Crystal record: In2Ga4AlSb7 (Imm2)

This crystal was derived from In2Ga4AlP7 (Imm2; itself made from GaP by substitution) by replacing P by Sb.

We optimised the atoms and lattice with plane-wave PBEsol in VASP, keeping the symmetry. We then ran r2SCAN (VASP) on the result. For comparison we relaxed it with the machine-learned potential PET-OMat-S+D3(BJ).

Computing times, on virtual CPUs of a shared server
Method | k-points | One run
PBEsol (VASP) | 5×5×5 | 3.4 min on 4 CPUs
r2SCAN (VASP) | 5×5×5 | 15 min on 6 CPUs
PET-OMat-S+D3(BJ) | n/a | under 1 s on 1 CPU
One run is the wall time to compute the 14-atom cell from scratch, at fixed geometry with those k-points, plus any analysis of its bands, orbitals and charges, which differs between methods.

The crystal is orthorhombic (Imm2). Its primitive cell in POSCAR format:
In2Ga4AlSb7
1.0
0 -4.4247 0
-4.4247 0 0
-2.2124 -2.2123 -21.7291
Al Sb Ga In
1 7 4 2
Direct
0.1375 0.1375 0.7249
0.8969 0.3969 0.2061
0.3285 0.8285 0.343
0.7503 0.2503 0.4994
0.172 0.672 0.6559
0.6027 0.1027 0.7946
0.034 0.534 0.9319
0.4655 0.9655 0.069
0.9998 0.9998 0.0005
0.4312 0.4312 0.1376
0.8626 0.8626 0.2748
0.5683 0.5683 0.8634
0.2893 0.2893 0.4215
0.7113 0.7113 0.5774

At 0 K, PET-OMat-S+D3(BJ) finds no imaginary vibration in a supercell of 56 atoms.

Band gap (eV): PBEsol gives 0.00, r2SCAN gives 0.44
Formation energy (eV/atom): PBEsol gives −0.086, PET-OMat-S+D3(BJ) gives −0.056
Volume per atom (Å³): PBEsol gives 30.39, PET-OMat-S+D3(BJ) gives 30.55
Bulk modulus (GPa): PET-OMat-S+D3(BJ) gives 48
Harmonic-mean electron mass (m_e): r2SCAN gives 0.030
Harmonic-mean hole mass (m_e): r2SCAN gives 0.08

It has no band gap in PBEsol.